Crystal record: Ti2PSe2 (R-3m)

The starting structure is a calculated one, made by putting other elements into a structure from the Materials Project or the Crystallography Open Database and relaxing it with the learned potential PET-OMat.

How was it computed?
Structure relaxed by rev-vdW-DF2 in the program VASP.

Computing times, on virtual CPUs of a shared AMD EPYC server
Method | k-points | One run
rev-vdW-DF2 (VASP) | 12×12×12 | not given
r2SCAN+D3(BJ) (VASP) | 12×12×12 | not given
HLE17 (VASP) | 12×12×12 | not given
RPA@r2SCAN (VASP) | n/a | not given
PBEsol+DMFT (w2dynamics) | 12×12×12 | 10 min on 8 CPUs
One run is the wall time to compute the 5-atom cell from scratch, at fixed geometry with those k-points, plus any analysis of its bands, orbitals and charges, which differs between methods. The RPA's time for a cell covers about twenty starts of its program, on the primitive cell and several k-meshes, which count as one run. DMFT's k-points and times are for primitive cells, which can have fewer atoms, and one run covers its bands and all the iterations of its loop.

The formation energy's elemental references include orthorhombic P. The density of states is a broadened average over interpolated bands, and can be 20% or more from the value at the Fermi level itself.

What does the calculation predict?
Property | rev-vdW-DF2
Formation energy (eV/atom) | −1.186
Volume per atom (Å³) | 18.89
Density of states at E_F (states/eV per atom) | 0.42

It has no band gap in rev-vdW-DF2, and the states at the Fermi level are mainly Ti d. Dynamical mean-field theory (PBEsol+DMFT in w2dynamics; U = 3.7 eV and J = 0.57 eV on Ti d; a static U of 2 eV on P p and 3 eV on Se p) describes the paramagnet at 600 K. Such results depend on U and J, and some true Mott insulators stay metals. The paramagnet is a Fermi liquid. It has a mass enhancement of 1.1 and no large unscreened d moment.

What is known of its stability?
The RPA's numerical error is about 5 meV per atom in a crystal with a clear gap and 15 in one without, or at times three times that, so it doesn't resolve smaller differences. In RPA@r2SCAN (VASP), at the rev-vdW-DF2 geometry and so with some strain energy, this crystal's formation energy from the elements is −1.192 eV/atom.

Where are the atoms?
The crystal is trigonal (R-3m). Its primitive cell in extended XYZ format, in Å:
5
Lattice="-1.7535 3.0371 0 1.7535 3.0371 0 -1.7535 -1.0124 -8.8692" pbc="T T T"
P 0 0 0
Ti -1.753 1.012 -7.459
Ti 0 4.049 -1.41
Se 0 2.025 -2.985
Se -1.753 3.037 -5.884